SrTa2P2O11 (Cm)

SrTa2P2O11 was derived from SrTa2V2O11 (Cm) by replacing V by P.

How was it computed?
VASP relaxed the cell in HSE06, with PBE PAW potentials (O, P, Sr_sv, Ta_pv), a 520 eV cutoff, Gaussian smearing of 0.02 eV, 25% exact exchange screened at 0.2 1/Å, and energies, forces and stresses corrected to twice the k-points along each axis by r2SCAN's change. A copy was also relaxed with r2SCAN (VASP).

Computing times, on virtual CPUs of a shared Intel Xeon server
Method | k-points | One run
HSE06 (VASP) | 3×3×2 | 11 min on 16 CPUs
r2SCAN (VASP) | 6×6×3 | 4.7 min on 4 CPUs
rSCAN (VASP) | 6×6×3 | 8.5 min on 2 CPUs
One run is the wall time to compute the 16-atom cell from scratch, at fixed geometry with those k-points, plus any analysis of its bands, orbitals and charges, which differs between methods. Semilocal runs correct the energies, forces and stresses of HSE06 (VASP) for a coarse k-mesh, and a single run's time leaves them out.

The formation energy's elemental references include orthorhombic P. The HSE06 k-mesh is coarse, which can put its gap about 0.1 eV off.

Where are the atoms?
The crystal is monoclinic (Cm). Its primitive cell in POSCAR format:
SrTa2P2O11
1.0
4.4805 -2.6303 0.0228
4.4805 2.6303 0.0228
-2.9289 0 9.4517
O P Sr Ta
11 2 1 2
Direct
0.2637 0.2637 0.2959
0.2763 0.2763 0.0479
0.5744 0.5744 0.9556
0.7304 0.7304 0.781
0.9179 0.9179 0.4612
0.9366 0.4363 0.5194
0.4363 0.9366 0.5194
0.2398 0.7162 0.2333
0.7162 0.2398 0.2333
0.239 0.7186 0.7302
0.7186 0.239 0.7302
0.3718 0.3718 0.1997
0.5659 0.5659 0.8023
0.9864 0.9864 0.998
0.0903 0.0903 0.3878
0.8297 0.8297 0.6116

What does the calculation predict?
Band gap (eV): HSE06 gives 4.51, r2SCAN gives 3.46
Formation energy (eV/atom): HSE06 gives −2.870, r2SCAN gives −2.972
Volume per atom (Å³): HSE06 gives 13.95, r2SCAN gives 13.84
Harmonic-mean electron mass (m_e): r2SCAN gives 1.040

In HSE06 the gap is indirect; the conduction edge is mainly Ta d.

What is known of its stability?
At 0 K, the machine-learned potential PET-MAD-S 1.6 finds it unstable, with imaginary vibration at the zone centre (down to 85i cm⁻¹).